Relaxed structures: Ga7P2As2Sb3

In Ga7P2As2Sb3, every As atom was replaced by N or Bi. Each began in the structure of Ga7P2As2Sb3, and the atoms and the lattice relaxed within its symmetry.

Ga7P2As2Sb3 (R3m), relaxed in r2SCAN+D3(BJ)-ATM:
{"group": "R3m", "cell": {"a": 4.092, "c": 70.293}, "sites": [["As", "3a", 0, 0, 0.5683], ["As", "3a", 0, 0, 0.8557], ["Ga", "3a", 0, 0, 0.0395], ["Ga", "3a", 0, 0, 0.178], ["Ga", "3a", 0, 0, 0.3211], ["Ga", "3a", 0, 0, 0.4678], ["Ga", "3a", 0, 0, 0.603], ["Ga", "3a", 0, 0, 0.7495], ["Ga", "3a", 0, 0, 0.8906], ["P", "3a", 0, 0, 0.1444], ["P", "3a", 0, 0, 0.7161], ["Sb", "3a", 0, 0, 0.0019], ["Sb", "3a", 0, 0, 0.2838], ["Sb", "3a", 0, 0, 0.4303]]}

Ga7P2As2Sb3 (R3m), relaxed in r2SCAN0:
{"group": "R3m", "cell": {"a": 4.084, "c": 70.228}, "sites": [["As", "3a", 0, 0, 0.5685], ["As", "3a", 0, 0, 0.8559], ["Ga", "3a", 0, 0, 0.0392], ["Ga", "3a", 0, 0, 0.1781], ["Ga", "3a", 0, 0, 0.321], ["Ga", "3a", 0, 0, 0.4677], ["Ga", "3a", 0, 0, 0.6032], ["Ga", "3a", 0, 0, 0.7495], ["Ga", "3a", 0, 0, 0.8907], ["P", "3a", 0, 0, 0.1445], ["P", "3a", 0, 0, 0.716], ["Sb", "3a", 0, 0, 0.0017], ["Sb", "3a", 0, 0, 0.2838], ["Sb", "3a", 0, 0, 0.4302]]}

Ga7P2N2Sb3 (R3m), unstable to distortion according to a learned potential, relaxed in HSE06:
{"group": "R3m", "cell": {"a": 3.893, "c": 67.403}, "sites": [["Ga", "3a", 0, 0, 0.1109], ["Ga", "3a", 0, 0, 0.2488], ["Ga", "3a", 0, 0, 0.4083], ["Ga", "3a", 0, 0, 0.5259], ["Ga", "3a", 0, 0, 0.6848], ["Ga", "3a", 0, 0, 0.8127], ["Ga", "3a", 0, 0, 0.9617], ["N", "3a", 0, 0, 0.1392], ["N", "3a", 0, 0, 0.4365], ["P", "3a", 0, 0, 0.2836], ["P", "3a", 0, 0, 0.8481], ["Sb", "3a", 0, 0, 0.001], ["Sb", "3a", 0, 0, 0.5652], ["Sb", "3a", 0, 0, 0.7232]]}

Ga7P2Bi2Sb3 (R3m), relaxed in r2SCAN+D3(BJ)-ATM:
{"group": "R3m", "cell": {"a": 4.229, "c": 72.68}, "sites": [["Bi", "3a", 0, 0, 0.1467], ["Bi", "3a", 0, 0, 0.4285], ["Ga", "3a", 0, 0, 0.1095], ["Ga", "3a", 0, 0, 0.2516], ["Ga", "3a", 0, 0, 0.391], ["Ga", "3a", 0, 0, 0.5358], ["Ga", "3a", 0, 0, 0.6753], ["Ga", "3a", 0, 0, 0.8279], ["Ga", "3a", 0, 0, 0.9596], ["P", "3a", 0, 0, 0.284], ["P", "3a", 0, 0, 0.8601], ["Sb", "3a", 0, 0, 0.5722], ["Sb", "3a", 0, 0, 0.7117], ["Sb", "3a", 0, 0, 0.9961]]}

Ga7P2Bi2Sb3 (R3m), relaxed in HSE06:
{"group": "R3m", "cell": {"a": 4.251, "c": 73.052}, "sites": [["Bi", "3a", 0, 0, 0.1466], ["Bi", "3a", 0, 0, 0.4285], ["Ga", "3a", 0, 0, 0.1095], ["Ga", "3a", 0, 0, 0.2516], ["Ga", "3a", 0, 0, 0.3911], ["Ga", "3a", 0, 0, 0.5358], ["Ga", "3a", 0, 0, 0.6754], ["Ga", "3a", 0, 0, 0.8278], ["Ga", "3a", 0, 0, 0.9596], ["P", "3a", 0, 0, 0.284], ["P", "3a", 0, 0, 0.8601], ["Sb", "3a", 0, 0, 0.5722], ["Sb", "3a", 0, 0, 0.7118], ["Sb", "3a", 0, 0, 0.9961]]}
